Crystal record: La3CSb (Pm-3m)

The starting structure is a calculated one from the Alexandria database (agm002434683).

How was it computed?
r2SCAN: meta-GGA DFT (our DFT code), gave the structure
PBEsol: plane-wave DFT (our DFT code), relaxed for itself

Computing times, on virtual CPUs of a shared AMD EPYC server
Method | k-points | One run
r2SCAN (our DFT code) | 8×8×8 | 33 s on 1 CPU
r2SCAN (VASP) | 8×8×8 | not given
PBEsol (our DFT code) | 8×8×8 | 16 s on 1 CPU
r2SCAN+D3(BJ) (VASP) | 8×8×8 | not given
MS1 (VASP) | 8×8×8 | not given
HSE06 (our DFT code) | 7×7×7 | 38 s on 4 CPUs
HISS+SOC (our DFT code) | 7×7×7 | 96 s on 16 CPUs
One run is the wall time to compute the 5-atom cell from scratch, at fixed geometry with those k-points, plus any analysis of its bands, orbitals and charges, which differs between methods.

The formation energy's elemental references include diamond-cubic C. The plasma energy is the unscreened one, from the bands' slopes on the Fermi surface, which was sampled on a fine grid of its own, and not on the k-mesh. It is not the plasmon's energy, which is shifted by transitions between bands. Among metals that have been measured, Drude fits to optical data mostly come within 10% of such values for simple and noble metals. They are up to about 40% lower for transition metals and their compounds, and lower still for strongly correlated ones. The product ρλ of resistivity and mean free path follows from the Fermi surface alone, which was sampled on a fine grid of its own, and not on the k-mesh. It assumes one mean free path λ for all electrons, and gives neither ρ nor λ by itself. The smaller it is, the less resistivity a thin film's or wire's surfaces add. As a guide to real films it is rough: among metals that have been measured, fits to resistivity against thickness match it for some, and are larger for most, at times tenfold.

What does the calculation predict?
Method | Formation energy (eV/atom) | Volume per atom (Å³) | Drude plasma energy (mean over directions), in eV | Resistivity times mean free path, ρλ (mean over directions), in 10⁻¹⁶ Ω m²
r2SCAN | −0.739 | 27.92 | 4.23 | 14.5
PBEsol | −0.577 | 26.74 | 4.20 | 14.1

It has no band gap in r2SCAN, and the states at the Fermi level are mainly La d. It has none in HSE06 or HISS+SOC either.

What is known of its stability?
At 0 K, PBEsol finds an imaginary vibration in a supercell of 40 atoms, which may only come from too few k-points, though local-orbital LDA in the program CP2K finds no imaginary vibration at the zone centre.

Where are the atoms?
The crystal is cubic (Pm-3m). Its primitive cell in extended XYZ format, in Å:
5
Lattice="5.1877 0 0 0 5.1877 0 0 0 5.1877" pbc="T T T"
C 2.594 2.594 2.594
Sb 0 0 0
La 0 2.594 2.594
La 2.594 0 2.594
La 2.594 2.594 0